Crystal record: CoRu3Ge2Si2 (Pm)

This crystal was derived from CoNi3Ge2Si2 (Pm; itself made from NiSi by substitution) by replacing Ni by Ru.

PBEsol: plane-wave DFT (GPAW), gave the structure
MACE-MPA-0: machine-learned potential, relaxed for itself
SCAN: meta-GGA DFT (VASP), at the PBEsol geometry

Computing times, on virtual CPUs of a shared Intel Xeon server
Method | k-points | One run
PBEsol (GPAW) | 7×11×6 | 4.4 min on 8 CPUs
SCAN (VASP) | 7×11×6 | not given
MACE-MPA-0 | n/a | under 1 s on 1 CPU
One run is the wall time to compute the 8-atom cell from scratch, at fixed geometry with those k-points, plus any analysis of its bands, orbitals and charges, which differs between methods.

The density of states is a broadened average over interpolated bands, and can be 20% or more from the value at the Fermi level itself. The spins were started parallel, and another order may lie lower.

Formation energy (eV/atom): PBEsol gives −0.413, MACE-MPA-0 gives −0.397
Spin moment per atom (μB): PBEsol gives 0.07, SCAN gives 0.14
Volume per atom (Å³): PBEsol gives 13.50, MACE-MPA-0 gives 13.96
Bulk modulus (GPa): MACE-MPA-0 gives 182
Density of states at E_F (states/eV per atom): PBEsol gives 0.67, SCAN gives 0.56

It has no band gap in PBEsol, and the states at the Fermi level are mainly Ru d and Co d.

At 0 K, MACE-MPA-0 finds no imaginary vibration in a supercell of 16 atoms.

{"space_group": "Pm (No. 6)", "abc_angstrom": [5.781, 2.972, 6.288], "angles": [90, 90.31, 90], "sites": [["Si", "1b", 0.8192, 0.5, 0.5623], ["Si", "1a", 0.6915, 0, 0.0499], ["Co", "1a", 0.9982, 0, 0.801], ["Ru", "1a", 0.5198, 0, 0.6932], ["Ru", "1b", 0.499, 0.5, 0.3054], ["Ru", "1b", 0.985, 0.5, 0.1952], ["Ge", "1a", 0.1855, 0, 0.4519], ["Ge", "1b", 0.3019, 0.5, 0.9412]]}